Crystal record: Co7NiSi8 (R3)

The starting structure is that of CoSi (P2_13), with 1/8 of the Co replaced by Ni in one ordered arrangement.

The geometry is from PBEsol (VASP, 450 eV cutoff) under symmetry constraints. Values from the machine-learned potential PET-OMat-S follow a separate relaxation.

Computing times, on virtual CPUs of a shared server
Method | k-points | One run
PBEsol (VASP) | 6×6×6 | 4.6 min on 1 CPU
rSCAN (VASP) | 6×6×6 | 3.3 min on 16 CPUs
PET-OMat-S | n/a | under 1 s on 1 CPU
One run is the wall time to compute the 16-atom cell from scratch, at fixed geometry with those k-points, plus any analysis of its bands, orbitals and charges, which differs between methods.

The density of states is a broadened average over interpolated bands, and can be 20% or more from the value at the Fermi level itself. The properties listed below are for a state with no moment on Co or Ni.

Method | Formation energy (eV/atom) | Volume per atom (Å³) | Bulk modulus (GPa) | Density of states within 0.4 eV of E_F (states/eV per atom)
PBEsol | −0.720 | 10.60 | n/a | 0.30
PET-OMat-S | −0.598 | 10.91 | 219 | n/a

It has no band gap in PBEsol, and the states at the Fermi level are mainly Co d.

At 0 K, PET-OMat-S finds no imaginary vibration at the zone centre.

data_Co7NiSi8
_symmetry_space_group_name_H-M 'R3'
_symmetry_Int_Tables_number 146
_cell_length_a 6.208
_cell_length_b 6.208
_cell_length_c 15.251
_cell_angle_alpha 90
_cell_angle_beta 90
_cell_angle_gamma 120
loop_
_atom_site_label
_atom_site_fract_x
_atom_site_fract_y
_atom_site_fract_z
Si1 0.6277 0.0657 0.1412
Si2 0.2745 0.2322 0.3058
Si3 0 0 0.5792
Si4 0 0 0.0787
Co1 0.4026 0.0934 0.0249
Co2 0.0319 0.2675 0.1911
Co3 0 0 0.9272
Ni1 0 0 0.426